Relaxed structures: MnFeCo

Films of MnFeCo with (100) faces were cut to different thicknesses. Each has the bulk's composition, and bare surfaces. The in-plane lattice was held at the bulk's, and all atoms relaxed.

MnFeCo (I4mm), spin-polarized, relaxed in PBEsol (VASP):
{"group": "I4mm", "cell": {"a": 2.781, "c": 8.466}, "sites": [["Co", "2a", 0, 0, 0.6676], ["Fe", "2a", 0, 0, 0.332], ["Mn", "2a", 0, 0, 0.0004]]}

The (100) surface of MnFeCo (I4mm), 4.2 Å film, spin-polarized, relaxed in PBEsol (VASP):
9
Lattice="8.4652 0 0 0 2.7813 0 0 0 15.7878" pbc="T T F"
Mn 4.234 1.391 6.455
Fe 7.09 1.391 6.529
Co 1.372 1.391 6.598
Mn 0.005 0 7.894
Fe 2.778 0 7.894
Co 5.687 0 7.894
Co 1.372 1.391 9.189
Mn 4.234 1.391 9.333
Fe 7.09 1.391 9.259

The (100) surface of MnFeCo (I4mm), 5.6 Å film, spin-polarized, relaxed in PBEsol (VASP):
12
Lattice="8.4652 0 0 0 2.7813 0 0 0 17.1817" pbc="T T F"
Mn 4.232 1.391 6.363
Co 1.36 1.391 6.643
Fe 7.132 1.391 6.562
Co 5.654 0 7.813
Mn 0.005 0 7.934
Fe 2.78 0 7.88
Mn 4.237 1.391 9.247
Fe 7.013 1.391 9.302
Co 1.421 1.391 9.368
Co 5.593 0 10.539
Fe 2.9 0 10.62
Mn 8.464 0 10.819

The (100) surface of MnFeCo (I4mm), 7.0 Å film, spin-polarized, relaxed in PBEsol (VASP):
15
Lattice="8.4652 0 0 0 2.7813 0 0 0 18.5756" pbc="T T F"
Mn 4.244 1.391 6.4
Fe 7.127 1.391 6.546
Co 1.373 1.391 6.648
Fe 2.806 0 7.898
Co 5.655 0 7.875
Mn 8.448 0 7.908
Co 1.415 1.391 9.288
Mn 4.228 1.391 9.288
Fe 7.005 1.391 9.288
Fe 2.806 0 10.677
Co 5.655 0 10.701
Mn 8.448 0 10.668
Co 1.373 1.391 11.928
Fe 7.127 1.391 12.029
Mn 4.244 1.391 12.175
